Relaxed structures: PbGeCO

In PbGeCO, every Pb atom was replaced by Sr, Sn or Ba. Each began in the structure of PbGeCO, and the atoms and the lattice relaxed within its symmetry.

PbGeCO (P3m1), unstable to distortion according to a learned potential, relaxed in r2SCAN:
{"group": "P3m1", "cell": {"a": 3.765, "c": 5.378}, "sites": [["C", "1a", 0, 0, 0.3557], ["Ge", "1a", 0, 0, 0.98], ["O", "1b", "1/3", "2/3", 0.9328], ["Pb", "1b", "1/3", "2/3", 0.4915]]}

PbGeCO (P3m1), unstable to distortion according to a learned potential, relaxed in PBEsol:
{"group": "P3m1", "cell": {"a": 3.739, "c": 5.384}, "sites": [["C", "1a", 0, 0, 0.3563], ["Ge", "1a", 0, 0, 0.9806], ["O", "1b", "1/3", "2/3", 0.931], ["Pb", "1b", "1/3", "2/3", 0.492]]}

PbGeCO (P3m1), unstable to distortion according to a learned potential, relaxed in r2SCAN+rVV10:
{"group": "P3m1", "cell": {"a": 3.746, "c": 5.361}, "sites": [["C", "1a", 0, 0, 0.3547], ["Ge", "1a", 0, 0, 0.9793], ["O", "1b", "1/3", "2/3", 0.934], ["Pb", "1b", "1/3", "2/3", 0.492]]}

SrGeCO (P3m1), unstable to distortion according to a learned potential, relaxed in r2SCAN:
{"group": "P3m1", "cell": {"a": 3.878, "c": 5.879}, "sites": [["C", "1a", 0, 0, 0.3218], ["Ge", "1a", 0, 0, 0.0135], ["O", "1b", "1/3", "2/3", 0.9241], ["Sr", "1b", "1/3", "2/3", 0.5006]]}

SrGeCO (P3m1), unstable to distortion according to a learned potential, relaxed in PBEsol:
{"group": "P3m1", "cell": {"a": 3.834, "c": 5.86}, "sites": [["C", "1a", 0, 0, 0.3235], ["Ge", "1a", 0, 0, 0.0121], ["O", "1b", "1/3", "2/3", 0.9236], ["Sr", "1b", "1/3", "2/3", 0.5008]]}

SrGeCO (P3m1), unstable to distortion according to a learned potential, relaxed in r2SCAN+rVV10:
{"group": "P3m1", "cell": {"a": 3.85, "c": 5.876}, "sites": [["C", "1a", 0, 0, 0.321], ["Ge", "1a", 0, 0, 0.0124], ["O", "1b", "1/3", "2/3", 0.9244], ["Sr", "1b", "1/3", "2/3", 0.5022]]}

SnGeCO (P3m1), unstable to distortion according to a learned potential, relaxed in r2SCAN:
{"group": "P3m1", "cell": {"a": 3.684, "c": 5.245}, "sites": [["C", "1a", 0, 0, 0.3721], ["Ge", "1a", 0, 0, 0.9811], ["O", "1b", "1/3", "2/3", 0.9083], ["Sn", "1b", "1/3", "2/3", 0.4984]]}

SnGeCO (P3m1), unstable to distortion according to a learned potential, relaxed in PBEsol:
{"group": "P3m1", "cell": {"a": 3.663, "c": 5.25}, "sites": [["C", "1a", 0, 0, 0.3724], ["Ge", "1a", 0, 0, 0.9809], ["O", "1b", "1/3", "2/3", 0.9096], ["Sn", "1b", "1/3", "2/3", 0.4971]]}

SnGeCO (P3m1), unstable to distortion according to a learned potential, relaxed in r2SCAN+rVV10:
{"group": "P3m1", "cell": {"a": 3.67, "c": 5.228}, "sites": [["C", "1a", 0, 0, 0.3711], ["Ge", "1a", 0, 0, 0.9806], ["O", "1b", "1/3", "2/3", 0.9099], ["Sn", "1b", "1/3", "2/3", 0.4985]]}

BaGeCO (P3m1), unstable to distortion according to a learned potential, relaxed in r2SCAN:
{"group": "P3m1", "cell": {"a": 3.945, "c": 6.138}, "sites": [["Ba", "1b", "1/3", "2/3", 0.5034], ["C", "1a", 0, 0, 0.3082], ["Ge", "1a", 0, 0, 0.0101], ["O", "1b", "1/3", "2/3", 0.9383]]}

BaGeCO (P3m1), unstable to distortion according to a learned potential, relaxed in PBEsol:
{"group": "P3m1", "cell": {"a": 3.885, "c": 6.115}, "sites": [["Ba", "1b", "1/3", "2/3", 0.5038], ["C", "1a", 0, 0, 0.3104], ["Ge", "1a", 0, 0, 0.0092], ["O", "1b", "1/3", "2/3", 0.9365]]}

BaGeCO (P3m1), unstable to distortion according to a learned potential, relaxed in r2SCAN+rVV10:
{"group": "P3m1", "cell": {"a": 3.901, "c": 6.142}, "sites": [["Ba", "1b", "1/3", "2/3", 0.5054], ["C", "1a", 0, 0, 0.307], ["Ge", "1a", 0, 0, 0.009], ["O", "1b", "1/3", "2/3", 0.9386]]}

BaGeCO (P3m1), held on the lattice of PbGeCO, relaxed in r2SCAN:
{"group": "P3m1", "cell": {"a": 3.765, "c": 5.376}, "sites": [["Ba", "1b", "1/3", "2/3", 0.5075], ["C", "1a", 0, 0, 0.3103], ["Ge", "1a", 0, 0, 0.9722], ["O", "1b", "1/3", "2/3", 0.97]]}

BaGeCO (P3m1), held on the lattice of PbGeCO, relaxed in PBEsol:
{"group": "P3m1", "cell": {"a": 3.739, "c": 5.384}, "sites": [["Ba", "1b", "1/3", "2/3", 0.5076], ["C", "1a", 0, 0, 0.3118], ["Ge", "1a", 0, 0, 0.9719], ["O", "1b", "1/3", "2/3", 0.9687]]}

BaGeCO (P3m1), held on the lattice of PbGeCO, relaxed in r2SCAN+rVV10:
{"group": "P3m1", "cell": {"a": 3.746, "c": 5.361}, "sites": [["Ba", "1b", "1/3", "2/3", 0.5095], ["C", "1a", 0, 0, 0.3084], ["Ge", "1a", 0, 0, 0.9688], ["O", "1b", "1/3", "2/3", 0.9733]]}
